Crystal record: Cs2Eu2AsSb (P4mm)

This crystal was modelled from Cs2Sr2AsSb (P4mm) by replacing Sr by Eu.

The geometry is from PBEsol (VASP, 520 eV cutoff) under symmetry constraints. Single-point runs followed with the hybrid HSE06 (VASP) and PBEsol+D3(BJ)+U+SOC (VASP; U = 6 eV on Eu f).

Computing times, on virtual CPUs of a shared Intel Xeon server
Method | k-points | One run
PBEsol (VASP) | 5×5×3 | 7.2 min on 4 CPUs
PBEsol+D3(BJ)+U+SOC (VASP) | 5×5×3 | 12 min on 4 CPUs
SCAN+rVV10 (VASP) | 5×5×3 | 19 min on 2 CPUs
r2SCAN (VASP) | 5×5×3 | 11 min on 6 CPUs
HSE06 (VASP) | 3×3×2 | 9.2 min on 8 CPUs
One run is the wall time to compute the 6-atom cell from scratch, at fixed geometry with those k-points, plus any analysis of its bands, orbitals and charges, which differs between methods. Semilocal runs correct the energies, forces and stresses of HSE06 (VASP) for a coarse k-mesh, and a single run's time leaves them out.

PBEsol: Without U the 4f levels lie too near the Fermi level. HSE06: An open 4f shell can settle in one of several states. PBEsol+D3(BJ)+U+SOC: An open 4f shell can settle in one of several states; the spins' axis needn't be the easy one; the orbital moments and any gap depend on which of an open shell's states the run finds, which needn't be the lowest. The HSE06 k-mesh is coarse, which can put its gap about 0.1 eV off. Bulk Cs2Eu2AsSb was computed with parallel spins. At its relaxed geometry under PBEsol, one antiparallel start ends about 35 meV per magnetic atom higher, and no other order was tried.

Property | PBEsol | HSE06 | PBEsol+D3(BJ)+U+SOC
Band gap (eV) | 0.00 | 1.55 | 1.00
Formation energy (eV/atom) | −0.795 | n/a | n/a
Spin moment per atom (μB) | 2.33 | 2.33 | 2.32
Volume per atom (Å³) | 40.30 | n/a | n/a
Harmonic-mean hole mass (m_e) | n/a | 1.05 | 0.93

It has no band gap in PBEsol.

At 0 K, r2SCAN in the program VASP finds no imaginary vibration at the zone centre.

The crystal is tetragonal, P4mm (No. 99), with a = 5.325 Å, c = 8.527 Å. Its sites are As 1b (1/2, 1/2, 0.810); Eu 2c (0, 1/2, 0.641); Sb 1a (0, 0, 0.431); Cs 1a (0, 0, 0.995), 1b (1/2, 1/2, 0.253).